Relaxed structures: Mn5ZnGa4

The amount of Ge in Mn5ZnGa4 was varied, by putting it in place of one Ga atom (site 1 of 2) in cells of 50, 20 and 10 atoms. In each cell the atoms and the lattice relaxed.

Mn5ZnGa4 (P4/mmm), spin-polarized, relaxed in PBEsol:
{"group": "P4/mmm", "cell": {"a": 2.677, "c": 17.719}, "sites": [["Ga", "2h", 0.5, 0.5, 0.1006], ["Ga", "2h", 0.5, 0.5, 0.3016], ["Mn", "1a", 0, 0, 0], ["Mn", "2g", 0, 0, 0.2012], ["Mn", "2g", 0, 0, 0.4003], ["Zn", "1d", 0.5, 0.5, 0.5]]}

Mn5ZnGa4 (P4/mmm), spin-polarized, relaxed in HISS (doubtful):
{"group": "P4/mmm", "cell": {"a": 2.858, "c": 19.967}, "sites": [["Ga", "2h", 0.5, 0.5, 0.1008], ["Ga", "2h", 0.5, 0.5, 0.3027], ["Mn", "1a", 0, 0, 0], ["Mn", "2g", 0, 0, 0.202], ["Mn", "2g", 0, 0, 0.4032], ["Zn", "1d", 0.5, 0.5, 0.5]]}

Mn5ZnGa4 (P4/mmm), spin-polarized, relaxed in HSE06 (doubtful):
{"group": "P4/mmm", "cell": {"a": 2.848, "c": 19.844}, "sites": [["Ga", "2h", 0.5, 0.5, 0.101], ["Ga", "2h", 0.5, 0.5, 0.3026], ["Mn", "1a", 0, 0, 0], ["Mn", "2g", 0, 0, 0.2022], ["Mn", "2g", 0, 0, 0.403], ["Zn", "1d", 0.5, 0.5, 0.5]]}

Ge substituting for Ga (site 1 of 2) in Mn5ZnGa4 (P4/mmm), 5% Ge, spin-polarized, relaxed in PBEsol:
{"group": "P4", "cell": {"a": 5.984, "c": 17.754}, "sites": [["Ga", "1b", 0.5, 0.5, 0.3016], ["Ga", "1b", 0.5, 0.5, 0.6989], ["Ga", "1b", 0.5, 0.5, 0.899], ["Ga", "4d", 0.0949, 0.2983, 0.1005], ["Ga", "4d", 0.1, 0.2998, 0.6989], ["Ga", "4d", 0.1001, 0.3006, 0.3008], ["Ga", "4d", 0.1001, 0.3008, 0.8997], ["Ge", "1b", 0.5, 0.5, 0.1005], ["Mn", "1a", 0, 0, 0.2016], ["Mn", "1a", 0, 0, 0.3996], ["Mn", "1a", 0, 0, 0.5999], ["Mn", "1a", 0, 0, 0.7995], ["Mn", "1a", 0, 0, 0.9994], ["Mn", "4d", 0.1997, 0.6, 0.4], ["Mn", "4d", 0.1998, 0.6, 0.7989], ["Mn", "4d", 0.2, 0.6, 0.6], ["Mn", "4d", 0.2019, 0.5993, 0.0008], ["Mn", "4d", 0.202, 0.5993, 0.2002], ["Zn", "1b", 0.5, 0.5, 0.5], ["Zn", "4d", 0.1, 0.2998, 0.5]]}

Ge substituting for Ga (site 1 of 2) in Mn5ZnGa4 (P4/mmm), 5% Ge, spin-polarized, relaxed in r2SCAN:
{"group": "P4", "cell": {"a": 6.022, "c": 18.691}, "sites": [["Ga", "1b", 0.5, 0.5, 0.2999], ["Ga", "1b", 0.5, 0.5, 0.7006], ["Ga", "1b", 0.5, 0.5, 0.8997], ["Ga", "4d", 0.0951, 0.2988, 0.0998], ["Ga", "4d", 0.1, 0.3003, 0.9001], ["Ga", "4d", 0.1, 0.3003, 0.2995], ["Ga", "4d", 0.1001, 0.2999, 0.7006], ["Ge", "1b", 0.5, 0.5, 0.0997], ["Mn", "1a", 0, 0, 0.2], ["Mn", "1a", 0, 0, 0.3997], ["Mn", "1a", 0, 0, 0.6002], ["Mn", "1a", 0, 0, 0.8004], ["Mn", "1a", 0, 0, 0.9997], ["Mn", "4d", 0.1998, 0.6, 0.3999], ["Mn", "4d", 0.1999, 0.6, 0.8002], ["Mn", "4d", 0.2, 0.6, 0.6002], ["Mn", "4d", 0.2011, 0.5998, 0.0002], ["Mn", "4d", 0.2011, 0.5998, 0.1994], ["Zn", "1b", 0.5, 0.5, 0.5], ["Zn", "4d", 0.1, 0.2999, 0.5]]}

Ge substituting for Ga (site 1 of 2) in Mn5ZnGa4 (P4/mmm), 12.5% Ge, spin-polarized, relaxed in PBEsol:
20
Lattice="-2.6743 2.6743 0 -2.6743 -2.6743 0 2.6743 0 17.7893" pbc="T T T"
Mn -2.674 0 0.019
Mn 0 0 0.019
Ge -1.337 -1.337 1.787
Ga -1.337 1.337 1.788
Mn -2.674 0 3.556
Mn 0 0 3.556
Ga -1.337 -1.337 5.36
Ga -1.337 1.337 5.353
Mn -2.674 0 7.117
Mn 0 0 7.117
Zn -1.337 -1.337 8.895
Zn -1.337 1.337 8.894
Mn -2.674 0 10.673
Mn 0 0 10.673
Ga -1.337 -1.337 12.433
Ga -1.337 1.337 12.432
Mn -2.674 0 14.213
Mn 0 0 14.213
Ga -1.337 -1.337 16.005
Ga -1.337 1.337 15.998

Ge substituting for Ga (site 1 of 2) in Mn5ZnGa4 (P4/mmm), 12.5% Ge, spin-polarized, relaxed in r2SCAN (doubtful):
20
Lattice="-2.7129 2.7129 0 -2.7129 -2.7129 0 2.7129 0 18.7244" pbc="T T T"
Ge -1.356 -1.356 1.87
Ga -1.356 1.356 1.87
Mn -2.713 0 3.763
Mn 0 0 3.763
Ga -1.356 -1.356 5.64
Ga -1.356 1.356 5.64
Mn -2.713 0 7.513
Mn 0 0 7.513
Zn -1.356 -1.356 9.375
Zn -1.356 1.356 9.375
Mn -2.713 0 11.236
Mn 0 0 11.236
Ga -1.356 -1.356 13.1
Ga -1.356 1.356 13.099
Mn -2.713 0 14.956
Mn 0 0 14.956
Ga -1.356 -1.356 16.826
Ga -1.356 1.356 16.825
Mn -2.713 0 18.706
Mn 0 0 18.706

Ge substituting for Ga (site 1 of 2) in Mn5ZnGa4 (P4/mmm), 25% Ge, spin-polarized, relaxed in PBEsol:
10
Lattice="2.6867 0 0 0 2.6867 0 0 0 17.6233" pbc="T T T"
Mn 0 0 0.044
Ge 1.343 1.343 1.776
Mn 0 0 3.505
Ga 1.343 1.343 5.307
Mn 0 0 7.049
Zn 1.343 1.343 8.81
Mn 0 0 10.571
Ga 1.343 1.343 12.306
Mn 0 0 14.077
Ga 1.343 1.343 15.86

Ge substituting for Ga (site 1 of 2) in Mn5ZnGa4 (P4/mmm), 25% Ge, spin-polarized, relaxed in r2SCAN (doubtful):
10
Lattice="2.7221 0 0 0 2.7221 0 0 0 18.7759" pbc="T T T"
Ge 1.361 1.361 1.869
Mn 0 0 3.798
Ga 1.361 1.361 5.683
Mn 0 0 7.563
Zn 1.361 1.361 9.422
Mn 0 0 11.28
Ga 1.361 1.361 13.131
Mn 0 0 14.973
Ga 1.361 1.361 16.831
Mn 0 0 18.717

Ge substituting for Ga (site 1 of 2) in Mn5ZnGa4 (P4/mmm), 25% Ge, spin-polarized, relaxed in HISS (doubtful):
10
Lattice="2.8826 0 0 0 2.8826 0 0 0 19.8259" pbc="T T T"
Ge 1.441 1.441 1.994
Mn 0 0 4.021
Ga 1.441 1.441 6.013
Mn 0 0 8.015
Zn 1.441 1.441 9.924
Mn 0 0 11.839
Ga 1.441 1.441 13.824
Mn 0 0 15.802
Ga 1.441 1.441 17.807
Mn 0 0 19.805

Ge substituting for Ga (site 1 of 2) in Mn5ZnGa4 (P4/mmm), 25% Ge, spin-polarized, relaxed in HSE06 (doubtful):
10
Lattice="2.8706 0 0 0 2.8706 0 0 0 19.6774" pbc="T T T"
Ge 1.435 1.435 1.979
Mn 0 0 4.004
Ga 1.435 1.435 5.979
Mn 0 0 7.961
Zn 1.435 1.435 9.852
Mn 0 0 11.749
Ga 1.435 1.435 13.714
Mn 0 0 15.677
Ga 1.435 1.435 17.668
Mn 0 0 19.642
